Relaxed structures: GeTe

One point defect at a time was put into a sheet of GeTe: Ge vacancy; Te vacancy; Ge-on-Te antisite. The perfect cell has 32 atoms. Its lattice was held, and the atoms relaxed.

A sheet of GeTe, relaxed in r2SCAN:
32
Lattice="15.6826 0 0 -7.8413 13.5816 0 0 0 14.5647" pbc="T T F"
Ge 0 0 6.513
Ge 3.921 0 6.513
Ge 7.841 0 6.513
Ge 11.762 0 6.513
Ge -1.96 3.395 6.513
Ge 1.96 3.395 6.513
Ge 5.881 3.395 6.513
Ge 9.802 3.395 6.513
Ge -3.921 6.791 6.513
Ge 0 6.791 6.513
Ge 3.921 6.791 6.513
Ge 7.841 6.791 6.513
Ge -5.881 10.186 6.513
Ge -1.96 10.186 6.513
Ge 1.96 10.186 6.513
Ge 5.881 10.186 6.513
Te 1.96 1.132 8.052
Te 5.881 1.132 8.052
Te 9.802 1.132 8.052
Te 13.722 1.132 8.052
Te 0 4.527 8.052
Te 3.921 4.527 8.052
Te 7.841 4.527 8.052
Te 11.762 4.527 8.052
Te -1.96 7.923 8.052
Te 1.96 7.923 8.052
Te 5.881 7.923 8.052
Te 9.802 7.923 8.052
Te -3.921 11.318 8.052
Te 0 11.318 8.052
Te 3.921 11.318 8.052
Te 7.841 11.318 8.052

A neutral Ge vacancy in a sheet of GeTe, 32-atom cell, relaxed in r2SCAN:
31
Lattice="15.6826 0 0 -7.8413 13.5816 0 0 0 14.5647" pbc="T T F"
Ge 3.87 0.006 6.513
Ge 11.813 0.006 6.513
Ge 1.94 3.349 6.513
Ge 13.742 3.349 6.513
Ge 5.873 3.391 6.503
Ge 9.81 3.391 6.503
Ge -3.919 6.792 6.508
Ge 0 6.769 6.522
Ge 3.919 6.792 6.508
Ge 7.841 6.8 6.503
Ge -1.979 10.197 6.522
Ge 1.979 10.197 6.522
Ge 5.911 10.227 6.513
Ge 9.771 10.227 6.513
Ge 0 13.58 6.508
Te 1.957 1.13 8.033
Te 13.726 1.13 8.033
Te 7.841 4.527 8.046
Te 7.841 11.322 8.033
Te 5.886 1.145 8.057
Te 9.797 1.145 8.057
Te 0 4.505 8.069
Te 3.934 4.525 8.057
Te 11.748 4.525 8.057
Te -1.964 7.92 8.054
Te 1.964 7.92 8.054
Te 5.89 7.912 8.057
Te 9.793 7.912 8.057
Te -3.94 11.329 8.069
Te 0 11.322 8.054
Te 3.94 11.329 8.069

A neutral Ge vacancy in a sheet of GeTe, 32-atom cell, relaxed in PBEsol:
31
Lattice="15.4591 0 0 -7.7295 13.388 0 0 0 14.5647" pbc="T T F"
Ge 3.824 0.013 6.487
Ge 7.73 0.016 6.524
Ge 11.635 0.013 6.487
Ge 1.923 3.305 6.487
Ge 5.78 3.337 6.525
Ge 9.679 3.337 6.525
Ge 13.536 3.305 6.487
Ge 0 6.677 6.496
Ge 3.879 6.686 6.524
Ge 7.73 6.714 6.525
Ge 11.58 6.686 6.524
Ge -1.947 10.049 6.496
Ge 1.947 10.049 6.496
Ge 5.829 10.07 6.487
Ge 9.63 10.07 6.487
Te 1.865 1.077 7.998
Te 13.594 1.077 7.998
Te 7.73 11.234 7.998
Te 5.781 1.121 8.096
Te 9.678 1.121 8.096
Te 0 4.439 8.054
Te 3.862 4.446 8.096
Te 11.597 4.446 8.096
Te 7.73 4.463 8.078
Te -1.932 7.81 8.057
Te 1.932 7.81 8.057
Te 5.81 7.821 8.096
Te 9.649 7.821 8.096
Te -3.885 11.168 8.054
Te 0 11.156 8.057
Te 3.885 11.168 8.054

A neutral Te vacancy in a sheet of GeTe, 32-atom cell, relaxed in r2SCAN:
31
Lattice="15.6826 0 0 -7.8413 13.5816 0 0 0 14.5647" pbc="T T F"
Ge -1.956 3.393 6.471
Ge 5.876 3.393 6.471
Ge 9.802 3.412 6.482
Ge 0.041 6.744 6.497
Ge 3.879 6.744 6.497
Ge 7.856 6.783 6.482
Ge 11.748 6.783 6.482
Ge -5.881 10.191 6.471
Ge -1.98 10.245 6.497
Ge 1.96 10.186 6.512
Ge 5.9 10.245 6.497
Ge -0.061 13.569 6.497
Ge 3.981 13.569 6.497
Ge 0.531 0.307 6.784
Ge 3.389 0.307 6.784
Ge 1.96 2.782 6.784
Te 5.762 1.15 8.006
Te 9.802 1.136 8.001
Te 13.841 1.15 8.006
Te 0.044 4.416 8.006
Te 3.877 4.416 8.006
Te 7.835 4.524 8.028
Te 11.768 4.524 8.028
Te -1.964 7.92 8.001
Te 1.96 7.91 8.049
Te 5.885 7.92 8.001
Te 9.802 7.93 8.028
Te -0.011 11.324 8.049
Te 3.931 11.324 8.049
Te -3.995 11.412 8.006
Te 7.916 11.412 8.006

A neutral Te vacancy in a sheet of GeTe, 32-atom cell, relaxed in PBEsol:
31
Lattice="15.4591 0 0 -7.7295 13.388 0 0 0 14.5647" pbc="T T F"
Ge 5.81 3.355 6.455
Ge 9.662 3.379 6.483
Ge 13.513 3.355 6.455
Ge 0.05 6.657 6.486
Ge 3.815 6.657 6.486
Ge 7.757 6.678 6.483
Ge 11.567 6.678 6.483
Ge 1.932 10.041 6.516
Ge 9.662 10.026 6.455
Ge -1.94 10.103 6.486
Ge 5.805 10.103 6.486
Ge -0.057 13.363 6.486
Ge 3.922 13.363 6.486
Ge 0.535 0.309 6.764
Ge 3.33 0.309 6.764
Ge 1.932 2.729 6.764
Te 5.681 1.135 8.004
Te 9.662 1.121 8.004
Te 13.643 1.135 8.004
Te 0.042 4.352 8.004
Te 3.823 4.352 8.004
Te -1.937 7.807 8.004
Te 5.802 7.807 8.004
Te -3.939 11.248 8.004
Te 7.804 11.248 8.004
Te 7.723 4.459 8.058
Te 11.601 4.459 8.058
Te 1.932 7.8 8.075
Te 9.662 7.818 8.058
Te -0.008 11.161 8.075
Te 3.873 11.161 8.075

A neutral Ge-on-Te antisite in a sheet of GeTe, 32-atom cell, relaxed in r2SCAN:
32
Lattice="15.6826 0 0 -7.8413 13.5816 0 0 0 14.5647" pbc="T T F"
Ge 1.96 3.508 6.438
Ge -3.823 13.525 6.438
Ge 7.743 13.525 6.438
Ge 5.912 3.413 6.527
Ge 13.692 3.413 6.527
Ge 9.802 10.151 6.527
Ge 7.845 0.011 6.553
Ge 11.758 0.011 6.553
Ge 9.802 3.395 6.602
Ge -3.92 6.791 6.602
Ge -0.011 6.788 6.553
Ge 3.932 6.788 6.553
Ge 7.841 6.791 6.602
Ge -1.968 10.178 6.553
Ge 1.96 10.186 6.554
Ge 5.889 10.178 6.553
Ge 1.96 1.132 7.169
Te 5.847 1.141 8.043
Te 13.757 1.141 8.043
Te 0.009 4.493 8.043
Te 3.912 4.493 8.043
Te -3.946 11.343 8.043
Te 7.867 11.343 8.043
Te 9.802 1.125 8.123
Te 7.831 4.521 8.136
Te 11.773 4.521 8.136
Te -1.955 7.926 8.123
Te 1.96 7.912 8.085
Te 5.875 7.926 8.123
Te 9.802 7.935 8.136
Te -0.009 11.323 8.085
Te 3.93 11.323 8.085

A neutral Ge-on-Te antisite in a sheet of GeTe, 32-atom cell, relaxed in PBEsol:
32
Lattice="15.4591 0 0 -7.7295 13.388 0 0 0 14.5647" pbc="T T F"
Ge 1.932 3.512 6.401
Ge -3.722 13.306 6.401
Ge 7.587 13.306 6.401
Ge 7.723 0.026 6.538
Ge 11.601 0.026 6.538
Ge 5.846 3.375 6.535
Ge 13.478 3.375 6.535
Ge -0.019 6.675 6.538
Ge 3.884 6.675 6.538
Ge -1.958 10.034 6.538
Ge 1.932 10.041 6.514
Ge 5.823 10.034 6.538
Ge 9.662 9.985 6.535
Ge 9.662 3.36 6.625
Ge 7.74 6.688 6.625
Ge 11.583 6.688 6.625
Ge 1.932 1.116 7.082
Te 5.76 1.129 8.06
Te 9.662 1.101 8.134
Te 13.564 1.129 8.06
Te 0.007 4.424 8.06
Te 3.858 4.424 8.06
Te -1.92 7.817 8.134
Te 1.932 7.8 8.068
Te 5.785 7.817 8.134
Te -3.895 11.182 8.06
Te -0.009 11.162 8.068
Te 3.873 11.162 8.068
Te 7.76 11.182 8.06
Te 7.716 4.455 8.188
Te 11.607 4.455 8.188
Te 9.662 7.825 8.188

A neutral Ge-on-Te antisite in a sheet of GeTe, 32-atom cell, relaxed in r2SCAN+D3(BJ)-ATM:
32
Lattice="15.617 0 0 -7.8085 13.5248 0 0 0 14.5647" pbc="T T F"
Ge 1.952 3.501 6.433
Ge -3.801 13.465 6.433
Ge 7.705 13.465 6.433
Ge 5.887 3.399 6.525
Ge 13.634 3.399 6.525
Ge 9.761 10.108 6.525
Ge 7.812 0.012 6.553
Ge 11.709 0.012 6.553
Ge 9.761 3.38 6.598
Ge -3.903 6.763 6.598
Ge -0.012 6.76 6.553
Ge 3.916 6.76 6.553
Ge 7.808 6.763 6.598
Ge -1.961 10.135 6.553
Ge 1.952 10.144 6.553
Ge 5.865 10.135 6.553
Ge 1.952 1.127 7.156
Te 5.821 1.138 8.047
Te 13.7 1.138 8.047
Te 0.009 4.472 8.047
Te 3.896 4.472 8.047
Te -3.931 11.296 8.047
Te 7.836 11.296 8.047
Te 9.761 1.122 8.127
Te 7.798 4.502 8.136
Te 11.723 4.502 8.136
Te -1.948 7.892 8.127
Te 1.952 7.879 8.09
Te 5.852 7.892 8.127
Te 9.761 7.902 8.136
Te -0.009 11.276 8.09
Te 3.913 11.276 8.09
